Relaxed structures: Nb2CN

Biaxial strain was applied to Nb2CN in the (010) plane. Positive strain is tensile. Indices refer to the conventional cell of the ordered crystal (Imm2). On the hexagonal axes of the simpler crystal in which C and N aren't told apart, (010) is of the type {0001}. The atoms and the rest of the lattice relaxed, so that the only stress is the imposed one.

Nb2CN (Imm2), relaxed in r2SCAN (VASP):
{"group": "Imm2", "cell": {"a": 3.022, "b": 5.76, "c": 5.238}, "sites": [["C", "2b", 0, 0.5, 0.3291], ["N", "2a", 0, 0, 0.338], ["Nb", "4d", 0, 0.2488, 0.6665]]}

Nb2CN (Imm2), -1.5% biaxial strain in the (010) plane, relaxed in PBE (VASP):
{"group": "Imm2", "cell": {"a": 2.961, "b": 5.761, "c": 5.132}, "sites": [["C", "2b", 0, 0.5, 0.3299], ["N", "2a", 0, 0, 0.3372], ["Nb", "4d", 0, 0.2492, 0.6665]]}

Nb2CN (Imm2), -1.5% biaxial strain in the (010) plane, relaxed in r2SCAN (VASP):
{"group": "Imm2", "cell": {"a": 2.977, "b": 5.788, "c": 5.16}, "sites": [["C", "2b", 0, 0.5, 0.3297], ["N", "2a", 0, 0, 0.3373], ["Nb", "4d", 0, 0.249, 0.6665]]}

Nb2CN (Imm2), +1.5% biaxial strain in the (010) plane, relaxed in PBE (VASP):
{"group": "Imm2", "cell": {"a": 3.051, "b": 5.71, "c": 5.289}, "sites": [["C", "2b", 0, 0.5, 0.3287], ["N", "2a", 0, 0, 0.3385], ["Nb", "4d", 0, 0.2489, 0.6664]]}

Nb2CN (Imm2), +1.5% biaxial strain in the (010) plane, relaxed in r2SCAN (VASP):
{"group": "Imm2", "cell": {"a": 3.068, "b": 5.733, "c": 5.317}, "sites": [["C", "2b", 0, 0.5, 0.3283], ["N", "2a", 0, 0, 0.3388], ["Nb", "4d", 0, 0.2486, 0.6664]]}

Nb2CN (Imm2), +3% biaxial strain in the (010) plane, relaxed in PBE (VASP):
{"group": "Imm2", "cell": {"a": 3.097, "b": 5.687, "c": 5.367}, "sites": [["C", "2b", 0, 0.5, 0.3279], ["N", "2a", 0, 0, 0.3393], ["Nb", "4d", 0, 0.2487, 0.6664]]}

Nb2CN (Imm2), +3% biaxial strain in the (010) plane, relaxed in r2SCAN (VASP):
{"group": "Imm2", "cell": {"a": 3.113, "b": 5.709, "c": 5.395}, "sites": [["C", "2b", 0, 0.5, 0.3275], ["N", "2a", 0, 0, 0.3397], ["Nb", "4d", 0, 0.2484, 0.6664]]}

Nb2CN (Imm2), +3% biaxial strain in the (010) plane, other dimensions held, relaxed in PBE (VASP):
{"group": "Imm2", "cell": {"a": 3.097, "b": 5.734, "c": 5.367}, "sites": [["C", "2b", 0, 0.5, 0.328], ["N", "2a", 0, 0, 0.3392], ["Nb", "4d", 0, 0.2485, 0.6664]]}

Nb2CN (Imm2), +3% biaxial strain in the (010) plane, other dimensions held, relaxed in r2SCAN (VASP):
{"group": "Imm2", "cell": {"a": 3.113, "b": 5.76, "c": 5.395}, "sites": [["C", "2b", 0, 0.5, 0.3276], ["N", "2a", 0, 0, 0.3396], ["Nb", "4d", 0, 0.2482, 0.6664]]}
